Relaxed structures: MgZn2O3

The amount of N in MgZn2O3 was varied, by putting it in place of one O atom (next to 3 Mg and 1 Zn) in cells of 24 and 12 atoms. In each cell the atoms and the lattice relaxed.

N substituting for O (next to 3 Mg and 1 Zn) in MgZn2O3 (P3m1), 8.33% N, spin-polarized, relaxed in r2SCAN (VASP):
{"group": "P3m1", "cell": {"a": 6.459, "c": 7.938}, "sites": [["Mg", "1c", "2/3", "1/3", 0.337], ["Mg", "3d", 0.1697, 0.3394, 0.3313], ["N", "1a", 0, 0, 0.4235], ["O", "1b", "1/3", "2/3", 0.7461], ["O", "1c", "2/3", "1/3", 0.0892], ["O", "3d", 0.168, 0.336, 0.0839], ["O", "3d", 0.3349, 0.1674, 0.7533], ["O", "3d", 0.5001, 0.0001, 0.4145], ["Zn", "1a", 0, 0, 0.6635], ["Zn", "1b", "1/3", "2/3", 0.9942], ["Zn", "3d", 0.3342, 0.1671, 0.0015], ["Zn", "3d", 0.5007, 0.0014, 0.6643]]}

N substituting for O (next to 3 Mg and 1 Zn) in MgZn2O3 (P3m1), 8.33% N, spin-polarized, relaxed in PBE (VASP):
{"group": "P3m1", "cell": {"a": 6.545, "c": 8.035}, "sites": [["Mg", "1c", "2/3", "1/3", 0.3371], ["Mg", "3d", 0.1694, 0.3388, 0.3321], ["N", "1a", 0, 0, 0.4223], ["O", "1b", "1/3", "2/3", 0.7463], ["O", "1c", "2/3", "1/3", 0.0892], ["O", "3d", 0.168, 0.3359, 0.0846], ["O", "3d", 0.3346, 0.1673, 0.7531], ["O", "3d", 0.5001, 0.0003, 0.4143], ["Zn", "1a", 0, 0, 0.6607], ["Zn", "1b", "1/3", "2/3", 0.9947], ["Zn", "3d", 0.3339, 0.1669, 0.0015], ["Zn", "3d", 0.5007, 0.0015, 0.6644]]}

N substituting for O (next to 3 Mg and 1 Zn) in MgZn2O3 (P3m1), 16.7% N, spin-polarized, relaxed in r2SCAN (VASP):
12
Lattice="1.6108 -2.7901 0 -3.2217 0 0 0 0 -16.0599" pbc="T T T"
Zn 0 0 -15.978
O 0 0 -14.015
Zn -1.611 -0.93 -13.328
O -1.611 -0.93 -11.364
Mg 0 -1.86 -10.73
O 0 -1.86 -8.772
Zn 0 0 -8.07
O 0 0 -6.117
Zn -1.611 -0.93 -5.379
N -1.611 -0.93 -3.435
Mg 0 -1.86 -2.574
O 0 -1.86 -0.614

N substituting for O (next to 3 Mg and 1 Zn) in MgZn2O3 (P3m1), 16.7% N, spin-polarized, relaxed in PBE (VASP):
12
Lattice="1.633 -2.8284 0 -3.266 0 0 0 0 -16.24" pbc="T T T"
Zn 0 0 -16.167
O 0 0 -14.174
Zn -1.633 -0.943 -13.481
O -1.633 -0.943 -11.488
Mg 0 -1.886 -10.856
O 0 -1.886 -8.873
Zn 0 0 -8.161
O 0 0 -6.183
Zn -1.633 -0.943 -5.416
N -1.633 -0.943 -3.465
Mg 0 -1.886 -2.61
O 0 -1.886 -0.627
